Computed properties of Hf3InN (Cmcm)

The starting structure is a calculated one, made by putting other elements into a structure from the Materials Project or the Crystallography Open Database and relaxing it with the learned potential PET-OMat.

The geometry is from r2SCAN (our DFT code, 500 eV cutoff) under symmetry constraints. Values from the hybrid HSE06 (our DFT code), the machine-learned potential PET-OMAD-S and the hybrid HSE12 (our DFT code) follow a separate relaxation.

Computing times, on virtual CPUs of a shared Intel Xeon server
Method | k-points | One run
r2SCAN (our DFT code) | 10×10×4 | 3 min on 4 CPUs
r2SCAN+SOC (our DFT code) | 10×10×4 | 5.2 min on 6 CPUs
TM (VASP) | 10×10×4 | not given
HSE06 (our DFT code) | 10×10×4 | 3.1 min on 16 CPUs
HSE12 (our DFT code) | 10×10×4 | 3.2 min on 16 CPUs
PET-OMAD-S | n/a | under 1 s on 1 CPU
One run is the wall time to compute the 10-atom cell from scratch, at fixed geometry with those k-points, plus any analysis of its bands, orbitals and charges, which differs between methods.

HSE06 tends to make a metal's bands too wide and its moments too large, so a GGA is often nearer to measurement. HSE12 tends to make a metal's bands too wide and its moments too large, so a GGA is often nearer to measurement. HSE12 is a refit of the screened hybrid HSE06, with more exact exchange. The density of states is a broadened average over interpolated bands, and can be 20% or more from the value at the Fermi level itself.

Formation energy (eV/atom): r2SCAN gives −0.962, HSE06 gives −0.914, PET-OMAD-S gives −0.967
Volume per atom (Å³): r2SCAN gives 17.69, HSE06 gives 17.76, PET-OMAD-S gives 17.36, HSE12 gives 17.72
Bulk modulus (GPa): PET-OMAD-S gives 138
Density of states within 0.4 eV of E_F (states/eV per atom): r2SCAN gives 0.46, HSE06 gives 0.37, HSE12 gives 0.33

It has no band gap in r2SCAN, and the states at the Fermi level are mainly Hf d. It has none in HSE06 or HSE12 either.

At 0 K, r2SCAN finds no imaginary vibration at the zone centre.

The crystal is orthorhombic (Cmcm). Its primitive cell in extended XYZ format, in Å:
10
Lattice="1.6643 -5.8754 0 1.6643 5.8754 0 0 0 9.0459" pbc="T T T"
N 0 0 0
N 0 0 4.523
In 1.664 2.897 2.261
In 1.664 -2.897 6.784
Hf 1.664 -5.47 2.261
Hf 1.664 5.47 6.784
Hf 1.664 -1.436 0.331
Hf 1.664 1.436 8.715
Hf 1.664 1.436 4.854
Hf 1.664 -1.436 4.192